Relaxed structures: HgZnSSe

Films of HgZnSSe with (11-20) faces were cut to different thicknesses. Each has the bulk's composition, and bare surfaces. Indices refer to the conventional cell of the ordered crystal (P3m1). The in-plane lattice was held at the bulk's, and all atoms relaxed.

The (11-20) surface of HgZnSSe (P3m1), 4.0 Å film, relaxed in PBEsol (GPAW):
8
Lattice="6.7956 0 0 0 6.9607 0 0 0 15.0115" pbc="T T F"
Se 2.279 1.07 6.101
S 5.927 5.902 6.586
Zn 0.14 0.889 7.135
Hg 3.547 6.06 7.275
Hg 3.547 2.58 7.736
Zn 0.14 4.369 7.877
S 5.927 2.422 8.425
Se 2.279 4.55 8.911

The (11-20) surface of HgZnSSe (P3m1), 6.0 Å film, relaxed in PBEsol (GPAW):
12
Lattice="6.7956 0 0 0 6.9607 0 0 0 17.023" pbc="T T F"
Se 2.297 1.354 6.171
S 6.03 5.689 6.546
Hg 3.659 6.239 6.775
Zn 0.157 0.743 7.012
Hg 3.27 2.212 8.511
S 5.952 2.237 8.511
Zn 6.633 4.581 8.511
Se 2.333 4.685 8.511
Zn 0.157 0.743 10.011
Hg 3.659 6.239 10.248
S 6.03 5.689 10.477
Se 2.297 1.354 10.852

The (11-20) surface of HgZnSSe (P3m1), 8.0 Å film, relaxed in PBEsol (GPAW):
16
Lattice="6.7956 0 0 0 6.9607 0 0 0 19.0344" pbc="T T F"
Se 2.286 1.268 6.029
S 6.029 5.757 6.652
Hg 3.639 6.236 6.919
Zn 0.217 0.788 7.104
Hg 3.41 2.263 8.195
S 5.985 2.286 8.528
Zn 6.662 4.595 8.534
Se 2.353 4.65 8.59
Se 2.353 1.169 10.444
Zn 6.662 1.115 10.501
S 5.985 5.767 10.507
Hg 3.41 5.743 10.84
Zn 0.217 4.268 11.93
Hg 3.639 2.755 12.115
S 6.029 2.277 12.382
Se 2.286 4.748 13.006
